Crystal record: Mg2CoZnO4 (P4mm)

This crystal was modelled from Mg2CdZnO4 (P4mm; itself made from Mg3ZnO4 by substitution) by replacing Cd by Co.

PBEsol: plane-wave DFT (VASP), gave the structure
MACE-MPA-0: machine-learned potential, relaxed for itself

Computing times, on virtual CPUs of a shared server
Method | k-points | One run
PBEsol (VASP) | 13×13×5 | 4 min on 2 CPUs
MACE-MPA-0 | n/a | under 1 s on 1 CPU
One run is the wall time to compute the 8-atom cell from scratch, at fixed geometry with those k-points, plus any analysis of its bands, orbitals and charges, which differs between methods.

The density of states is a broadened average over interpolated bands, and can be 20% or more from the value at the Fermi level itself. PBEsol often misses the gap of magnetic compounds like this one. Bulk Mg2CoZnO4 was computed with parallel spins. At its relaxed geometry under PBEsol, the lower of two antiparallel starts ends about 95 meV per magnetic atom lower, so the moment, gap and stability given are not the ground state's.

data_Mg2CoZnO4
_symmetry_space_group_name_H-M 'P4mm'
_symmetry_Int_Tables_number 99
_cell_length_a 2.96
_cell_length_b 2.96
_cell_length_c 8.57
_cell_angle_alpha 90
_cell_angle_beta 90
_cell_angle_gamma 90
loop_
_atom_site_label
_atom_site_fract_x
_atom_site_fract_y
_atom_site_fract_z
O1 0 0 0.2535
O2 0.5 0.5 0.0016
O3 0 0 0.7474
O4 0.5 0.5 0.4976
Mg1 0 0 0.5013
Mg2 0.5 0.5 0.2498
Zn1 0 0 0.0005
Co1 0.5 0.5 0.7481

At 0 K, MACE-MPA-0 finds no imaginary vibration in a supercell of 32 atoms.

Property | PBEsol | MACE-MPA-0
Formation energy (eV/atom) | −1.889 | n/a
Spin moment per atom (μB) | 0.36 | n/a
Volume per atom (Å³) | 9.39 | 9.96
Bulk modulus (GPa) | n/a | 154
Density of states at E_F (states/eV per atom) | 0.51 | n/a

It has no band gap in PBEsol, and the states at the Fermi level are mainly Co d.

A sample of this composition has been made, with a cell that fits Fm-3m (Sun et al., 2024).